Relaxed structures: V2WTiO8

In V2WTiO8, every V atom was replaced by Ta or Ir. Each began in the structure of V2WTiO8, and the atoms and the lattice relaxed within its symmetry.

V2WTiO8 (Pm), spin-polarized, relaxed in revTPSS (VASP):
{"group": "Pm", "cell": {"a": 4.673, "b": 2.902, "c": 9.369, "beta": 90.97}, "sites": [["O", "1a", 0.2924, 0, 0.8526], ["O", "1a", 0.301, 0, 0.3494], ["O", "1a", 0.6895, 0, 0.1507], ["O", "1a", 0.7232, 0, 0.6481], ["O", "1b", 0.1896, 0.5, 0.1001], ["O", "1b", 0.2189, 0.5, 0.5993], ["O", "1b", 0.7929, 0.5, 0.8987], ["O", "1b", 0.8006, 0.5, 0.3978], ["Ti", "1a", 0.9871, 0, 0.0155], ["V", "1a", 0.005, 0, 0.4858], ["V", "1b", 0.5014, 0.5, 0.2561], ["W", "1b", 0.4983, 0.5, 0.746]]}

V2WTiO8 (Pm), spin-polarized, relaxed in PW91 (SIESTA):
{"group": "Pm", "cell": {"a": 4.671, "b": 2.924, "c": 9.367, "beta": 90.96}, "sites": [["O", "1a", 0.296, 0, 0.8507], ["O", "1a", 0.3021, 0, 0.349], ["O", "1a", 0.6887, 0, 0.1506], ["O", "1a", 0.7184, 0, 0.6486], ["O", "1b", 0.1867, 0.5, 0.0992], ["O", "1b", 0.2174, 0.5, 0.5991], ["O", "1b", 0.7938, 0.5, 0.8985], ["O", "1b", 0.8031, 0.5, 0.3982], ["Ti", "1a", 0.9858, 0, 0.0172], ["V", "1a", 0.0061, 0, 0.4847], ["V", "1b", 0.5024, 0.5, 0.2576], ["W", "1b", 0.4995, 0.5, 0.7464]]}

Ta2WTiO8 (Pm), relaxed in revTPSS (VASP):
{"group": "Pm", "cell": {"a": 4.874, "b": 2.885, "c": 9.781, "beta": 90.89}, "sites": [["O", "1a", 0.2877, 0, 0.8561], ["O", "1a", 0.2888, 0, 0.3522], ["O", "1a", 0.7053, 0, 0.1447], ["O", "1a", 0.7182, 0, 0.6473], ["O", "1b", 0.1979, 0.5, 0.1005], ["O", "1b", 0.2215, 0.5, 0.6051], ["O", "1b", 0.7847, 0.5, 0.3944], ["O", "1b", 0.7999, 0.5, 0.9006], ["Ta", "1a", 0.9984, 0, 0.5024], ["Ta", "1b", 0.4907, 0.5, 0.2416], ["Ti", "1a", 0.0007, 0, 0.9971], ["W", "1b", 0.5062, 0.5, 0.758]]}

Ta2WTiO8 (Pm), relaxed in PW91 (SIESTA):
{"group": "Pm", "cell": {"a": 4.868, "b": 2.91, "c": 9.759, "beta": 90.88}, "sites": [["O", "1a", 0.2891, 0, 0.8553], ["O", "1a", 0.2913, 0, 0.3522], ["O", "1a", 0.7033, 0, 0.1455], ["O", "1a", 0.7157, 0, 0.6474], ["O", "1b", 0.1965, 0.5, 0.1001], ["O", "1b", 0.2194, 0.5, 0.6049], ["O", "1b", 0.7877, 0.5, 0.395], ["O", "1b", 0.8007, 0.5, 0.9007], ["Ta", "1a", 0.9985, 0, 0.5025], ["Ta", "1b", 0.4904, 0.5, 0.2414], ["Ti", "1a", 0.001, 0, 0.9968], ["W", "1b", 0.5063, 0.5, 0.7582]]}

Ir2WTiO8 (Pm), relaxed in revTPSS (VASP):
{"group": "Pm", "cell": {"a": 4.667, "b": 3.055, "c": 9.269, "beta": 90.88}, "sites": [["Ir", "1a", 0.0041, 0, 0.494], ["Ir", "1b", 0.4991, 0.5, 0.2524], ["O", "1a", 0.2936, 0, 0.8507], ["O", "1a", 0.3192, 0, 0.3545], ["O", "1a", 0.6905, 0, 0.1472], ["O", "1a", 0.6961, 0, 0.6458], ["O", "1b", 0.1824, 0.5, 0.0989], ["O", "1b", 0.2037, 0.5, 0.6031], ["O", "1b", 0.7965, 0.5, 0.8984], ["O", "1b", 0.8211, 0.5, 0.3916], ["Ti", "1a", 0.9934, 0, 0.0135], ["W", "1b", 0.5003, 0.5, 0.7498]]}

Ir2WTiO8 (Pm), relaxed in PW91 (SIESTA):
{"group": "Pm", "cell": {"a": 4.649, "b": 3.075, "c": 9.277, "beta": 90.79}, "sites": [["Ir", "1a", 0.0035, 0, 0.4942], ["Ir", "1b", 0.4992, 0.5, 0.2523], ["O", "1a", 0.2952, 0, 0.8488], ["O", "1a", 0.3144, 0, 0.3514], ["O", "1a", 0.6934, 0, 0.149], ["O", "1a", 0.6973, 0, 0.6479], ["O", "1b", 0.184, 0.5, 0.0971], ["O", "1b", 0.2049, 0.5, 0.601], ["O", "1b", 0.7963, 0.5, 0.899], ["O", "1b", 0.8157, 0.5, 0.3951], ["Ti", "1a", 0.9948, 0, 0.0142], ["W", "1b", 0.5014, 0.5, 0.75]]}

Ta2WTiO8 (Pm), held on the lattice of V2WTiO8, relaxed in PBE (VASP):
{"group": "Pm", "cell": {"a": 4.686, "b": 2.918, "c": 9.388, "beta": 91.02}, "sites": [["O", "1a", 0.2645, 0, 0.8442], ["O", "1a", 0.2747, 0, 0.3423], ["O", "1a", 0.7245, 0, 0.6556], ["O", "1a", 0.7314, 0, 0.1555], ["O", "1b", 0.2154, 0.5, 0.0879], ["O", "1b", 0.2342, 0.5, 0.5961], ["O", "1b", 0.7695, 0.5, 0.4056], ["O", "1b", 0.785, 0.5, 0.9136], ["Ta", "1a", 0.0003, 0, 0.5024], ["Ta", "1b", 0.4957, 0.5, 0.24], ["Ti", "1a", 0.0003, 0, 0.9966], ["W", "1b", 0.5046, 0.5, 0.7602]]}

Ta2WTiO8 (Pm), held on the lattice of V2WTiO8, relaxed in revTPSS (VASP):
{"group": "Pm", "cell": {"a": 4.673, "b": 2.902, "c": 9.37, "beta": 90.97}, "sites": [["O", "1a", 0.2499, 0, 0.838], ["O", "1a", 0.2646, 0, 0.3373], ["O", "1a", 0.7351, 0, 0.6597], ["O", "1a", 0.7462, 0, 0.1622], ["O", "1b", 0.2278, 0.5, 0.0826], ["O", "1b", 0.2455, 0.5, 0.5907], ["O", "1b", 0.7576, 0.5, 0.4108], ["O", "1b", 0.7722, 0.5, 0.9198], ["Ta", "1a", 0.0007, 0, 0.5021], ["Ta", "1b", 0.4974, 0.5, 0.2398], ["Ti", "1a", 0.9998, 0, 0.9967], ["W", "1b", 0.5033, 0.5, 0.7603]]}

Ta2WTiO8 (Pm), held on the lattice of V2WTiO8, relaxed in PW91 (SIESTA):
{"group": "Pm", "cell": {"a": 4.673, "b": 2.923, "c": 9.365, "beta": 90.96}, "sites": [["O", "1a", 0.2607, 0, 0.8421], ["O", "1a", 0.2727, 0, 0.3404], ["O", "1a", 0.7279, 0, 0.6574], ["O", "1a", 0.7346, 0, 0.158], ["O", "1b", 0.2187, 0.5, 0.0865], ["O", "1b", 0.2371, 0.5, 0.5938], ["O", "1b", 0.7666, 0.5, 0.4074], ["O", "1b", 0.7812, 0.5, 0.9154], ["Ta", "1a", 0.0002, 0, 0.5023], ["Ta", "1b", 0.4963, 0.5, 0.24], ["Ti", "1a", 0.0001, 0, 0.9967], ["W", "1b", 0.5039, 0.5, 0.7601]]}
